Relaxed structures: IrBiSe

A uniaxial stress strained IrBiSe along [111]. Positive strain is tensile. The atoms and the rest of the lattice relaxed, so that the only stress is the imposed one.

IrBiSe (P213), relaxed in HSE06 (VASP):
{"group": "P2_13", "cell": {"a": 6.307}, "sites": [["Bi", "4a", 0.1295, 0.6295, 0.8705], ["Ir", "4a", 0.014, 0.014, 0.014], ["Se", "4a", 0.12, 0.88, 0.38]]}

IrBiSe (P213), relaxed in PBEsol (VASP):
{"group": "P2_13", "cell": {"a": 6.3}, "sites": [["Bi", "4a", 0.1308, 0.6308, 0.8692], ["Ir", "4a", 0.0158, 0.0158, 0.0158], ["Se", "4a", 0.1211, 0.8789, 0.3789]]}

IrBiSe (P213), -1.6% uniaxial strain along [111], relaxed in HSE06 (VASP):
{"group": "R3", "cell": {"a": 8.961, "c": 10.749}, "sites": [["Bi", "3a", 0, 0, 0.3693], ["Bi", "9b", 0.0856, 0.4139, 0.544], ["Ir", "3a", 0, 0, 0.0143], ["Ir", "9b", 0.157, 0.8146, 0.3284], ["Se", "3a", 0, 0, 0.6212], ["Se", "9b", 0.0868, 0.6743, 0.7927]]}

IrBiSe (P213), -1.6% uniaxial strain along [111], relaxed in PBEsol (VASP):
{"group": "R3", "cell": {"a": 8.955, "c": 10.738}, "sites": [["Bi", "3a", 0, 0, 0.3677], ["Bi", "9b", 0.0864, 0.413, 0.5445], ["Ir", "3a", 0, 0, 0.0163], ["Ir", "9b", 0.1561, 0.8123, 0.3278], ["Se", "3a", 0, 0, 0.6222], ["Se", "9b", 0.0859, 0.6728, 0.7922]]}

IrBiSe (P213), -1.6% uniaxial strain along [111], relaxed in r2SCAN (VASP):
{"group": "R3", "cell": {"a": 9.021, "c": 10.823}, "sites": [["Bi", "3a", 0, 0, 0.3692], ["Bi", "9b", 0.0858, 0.4137, 0.544], ["Ir", "3a", 0, 0, 0.0139], ["Ir", "9b", 0.1574, 0.8153, 0.3286], ["Se", "3a", 0, 0, 0.6218], ["Se", "9b", 0.0863, 0.6733, 0.7925]]}

IrBiSe (P213), -0.8% uniaxial strain along [111], relaxed in HSE06 (VASP):
{"group": "R3", "cell": {"a": 8.94, "c": 10.837}, "sites": [["Bi", "3a", 0, 0, 0.3699], ["Bi", "9b", 0.086, 0.4138, 0.5436], ["Ir", "3a", 0, 0, 0.0141], ["Ir", "9b", 0.1572, 0.8147, 0.3285], ["Se", "3a", 0, 0, 0.6206], ["Se", "9b", 0.0867, 0.6738, 0.793]]}

IrBiSe (P213), -0.8% uniaxial strain along [111], relaxed in PBEsol (VASP):
{"group": "R3", "cell": {"a": 8.932, "c": 10.825}, "sites": [["Bi", "3a", 0, 0, 0.3685], ["Bi", "9b", 0.0868, 0.4129, 0.544], ["Ir", "3a", 0, 0, 0.016], ["Ir", "9b", 0.1561, 0.8123, 0.3279], ["Se", "3a", 0, 0, 0.6217], ["Se", "9b", 0.0859, 0.6723, 0.7926]]}

IrBiSe (P213), -0.8% uniaxial strain along [111], relaxed in r2SCAN (VASP):
{"group": "R3", "cell": {"a": 8.999, "c": 10.91}, "sites": [["Bi", "3a", 0, 0, 0.3697], ["Bi", "9b", 0.0861, 0.4136, 0.5436], ["Ir", "3a", 0, 0, 0.0137], ["Ir", "9b", 0.1575, 0.8153, 0.3287], ["Se", "3a", 0, 0, 0.6212], ["Se", "9b", 0.0863, 0.6729, 0.7928]]}

IrBiSe (P213), +0.8% uniaxial strain along [111], relaxed in HSE06 (VASP):
{"group": "R3", "cell": {"a": 8.901, "c": 11.012}, "sites": [["Bi", "3a", 0, 0, 0.6289], ["Bi", "9b", 0.0064, 0.2531, 0.1239], ["Ir", "3a", 0, 0, 0.9862], ["Ir", "9b", 0.0094, 0.5186, 0.0045], ["Se", "3a", 0, 0, 0.3806], ["Se", "9b", 0.0063, 0.7533, 0.873]]}

IrBiSe (P213), +0.8% uniaxial strain along [111], relaxed in PBEsol (VASP):
{"group": "R3", "cell": {"a": 8.889, "c": 11.0}, "sites": [["Bi", "3a", 0, 0, 0.6302], ["Bi", "9b", 0.0083, 0.254, 0.1235], ["Ir", "3a", 0, 0, 0.9844], ["Ir", "9b", 0.0106, 0.5211, 0.0052], ["Se", "3a", 0, 0, 0.3794], ["Se", "9b", 0.0047, 0.7526, 0.8734]]}

IrBiSe (P213), +0.8% uniaxial strain along [111], relaxed in r2SCAN (VASP):
{"group": "R3", "cell": {"a": 8.959, "c": 11.086}, "sites": [["Bi", "3a", 0, 0, 0.6292], ["Bi", "9b", 0.0067, 0.2532, 0.1238], ["Ir", "3a", 0, 0, 0.9867], ["Ir", "9b", 0.0091, 0.5179, 0.0043], ["Se", "3a", 0, 0, 0.3799], ["Se", "9b", 0.0054, 0.7529, 0.8733]]}

IrBiSe (P213), +1.6% uniaxial strain along [111], relaxed in HSE06 (VASP):
{"group": "R3", "cell": {"a": 8.883, "c": 11.099}, "sites": [["Bi", "3a", 0, 0, 0.6283], ["Bi", "9b", 0.0068, 0.2532, 0.1242], ["Ir", "3a", 0, 0, 0.9864], ["Ir", "9b", 0.0095, 0.5185, 0.0044], ["Se", "3a", 0, 0, 0.3811], ["Se", "9b", 0.0059, 0.7533, 0.8728]]}

IrBiSe (P213), +1.6% uniaxial strain along [111], relaxed in PBEsol (VASP):
{"group": "R3", "cell": {"a": 8.869, "c": 11.087}, "sites": [["Bi", "3a", 0, 0, 0.6296], ["Bi", "9b", 0.0087, 0.2541, 0.1238], ["Ir", "3a", 0, 0, 0.9846], ["Ir", "9b", 0.0107, 0.5211, 0.005], ["Se", "3a", 0, 0, 0.3799], ["Se", "9b", 0.0043, 0.7526, 0.8731]]}

IrBiSe (P213), +1.6% uniaxial strain along [111], relaxed in r2SCAN (VASP):
{"group": "R3", "cell": {"a": 8.94, "c": 11.174}, "sites": [["Bi", "3a", 0, 0, 0.6287], ["Bi", "9b", 0.007, 0.2533, 0.1241], ["Ir", "3a", 0, 0, 0.9869], ["Ir", "9b", 0.0093, 0.5179, 0.0042], ["Se", "3a", 0, 0, 0.3804], ["Se", "9b", 0.005, 0.7529, 0.873]]}

IrBiSe (P213), +1.6% uniaxial strain along [111], other dimensions held, relaxed in HSE06 (VASP):
{"group": "R3", "cell": {"a": 8.92, "c": 11.099}, "sites": [["Bi", "3a", 0, 0, 0.6285], ["Bi", "9b", 0.0064, 0.2531, 0.1241], ["Ir", "3a", 0, 0, 0.9867], ["Ir", "9b", 0.0093, 0.5181, 0.0043], ["Se", "3a", 0, 0, 0.3809], ["Se", "9b", 0.0061, 0.7533, 0.8729]]}

IrBiSe (P213), +1.6% uniaxial strain along [111], other dimensions held, relaxed in PBEsol (VASP):
{"group": "R3", "cell": {"a": 8.91, "c": 11.087}, "sites": [["Bi", "3a", 0, 0, 0.6298], ["Bi", "9b", 0.0084, 0.254, 0.1237], ["Ir", "3a", 0, 0, 0.9848], ["Ir", "9b", 0.0105, 0.5208, 0.005], ["Se", "3a", 0, 0, 0.3797], ["Se", "9b", 0.0045, 0.7526, 0.8733]]}

IrBiSe (P213), +1.6% uniaxial strain along [111], other dimensions held, relaxed in r2SCAN (VASP):
{"group": "R3", "cell": {"a": 8.98, "c": 11.174}, "sites": [["Bi", "3a", 0, 0, 0.6288], ["Bi", "9b", 0.0068, 0.2532, 0.124], ["Ir", "3a", 0, 0, 0.9872], ["Ir", "9b", 0.009, 0.5175, 0.0041], ["Se", "3a", 0, 0, 0.3802], ["Se", "9b", 0.0052, 0.7529, 0.8732]]}
